ZnY2SnN4 (I-42m)

This crystal was derived from ZnIn2GeN4 (I-42m) by replacing In by Y, then replacing Ge by Sn.

Method
The geometry is from PBEsol (GPAW, 850 eV cutoff) under symmetry constraints. Single-point runs followed with G0W0@r2SCAN (VASP). Values from the machine-learned potential SevenNet-0 follow a separate relaxation.

Computing times, on virtual CPUs of a shared Intel Xeon server
Method | k-points | One run
PBEsol (GPAW) | 7×7×7 | 4.3 min on 4 CPUs
r2SCAN (VASP) | 7×7×7 | not given
MS0 (VASP) | 7×7×7 | not given
r2SCANh (VASP) | 3×3×3 | not given
HSE06 (VASP) | 3×3×3 | not given
G0W0@r2SCAN (VASP) | 4×4×4 | not given
evGW0@PBEsol (VASP) | 4×4×4 | not given
SevenNet-0 | n/a | under 1 s on 1 CPU
One run is the wall time to compute the 8-atom cell from scratch, at fixed geometry with those k-points, plus any analysis of its bands, orbitals and charges, which differs between methods. Semilocal runs correct the energies, forces and stresses of r2SCANh (VASP) and HSE06 (VASP) for a coarse k-mesh, and a single run's time leaves them out.

The G0W0@r2SCAN gap is rough, as its basis and k-mesh aren't fully converged.

Structure
The crystal is tetragonal (I-42m). Its primitive cell in POSCAR format:
ZnY2SnN4
1.0
-2.5261 2.5261 4.8726
2.5261 -2.5261 4.8726
2.5261 2.5261 -4.8726
N Zn Sn Y
4 1 1 2
Direct
0.1377 0.633 0
0.367 0.367 0.5047
0.633 0.1377 0
0.8623 0.8623 0.4953
0 0 0
0.5 0.5 0
0.25 0.75 0.5
0.75 0.25 0.5

Y has 4 N at 2.22 Å; Zn has 4 N at 2.12 Å; Sn has 4 N at 2.09 Å.

Properties
Property | PBEsol | G0W0@r2SCAN | SevenNet-0
Band gap (eV) | 0.61 | 1.61 | n/a
Formation energy (eV/atom) | −0.731 | n/a | −0.699
Volume per atom (Å³) | 15.55 | n/a | 16.39
Bulk modulus (GPa) | 122 | n/a | 110

In PBEsol the gap is indirect; the valence edge is mainly N p. The self-consistent evGW0@PBEsol in the program VASP gives a band gap of 1.40 eV.

Stability
At 0 K, PBEsol finds no imaginary vibration at the zone centre.